Relaxed structures: ScInAl2N4

In ScInAl2N4, a fraction x of the Al atoms was replaced by Ga. Every composition used one cell of 8 atoms with 2 of these sites, and the atoms and the lattice relaxed.

ScInAlGaN4 (P2/m), relaxed in PBEsol (VASP):
{"group": "P2/m", "cell": {"a": 5.326, "b": 3.087, "c": 5.365, "beta": 109.54}, "sites": [["Al", "1f", 0, 0.5, 0.5], ["Ga", "1g", 0.5, 0, 0.5], ["In", "1a", 0, 0, 0], ["N", "2m", 0.243, 0, 0.7333], ["N", "2n", 0.2559, 0.5, 0.2799], ["Sc", "1e", 0.5, 0.5, 0]]}

ScInGa2N4 (P2/m), relaxed in PBEsol (VASP):
{"group": "P2/m", "cell": {"a": 5.36, "b": 3.129, "c": 5.382, "beta": 109.27}, "sites": [["Ga", "1f", 0, 0.5, 0.5], ["Ga", "1g", 0.5, 0, 0.5], ["In", "1a", 0, 0, 0], ["N", "2m", 0.2514, 0, 0.7397], ["N", "2n", 0.2584, 0.5, 0.2758], ["Sc", "1e", 0.5, 0.5, 0]]}
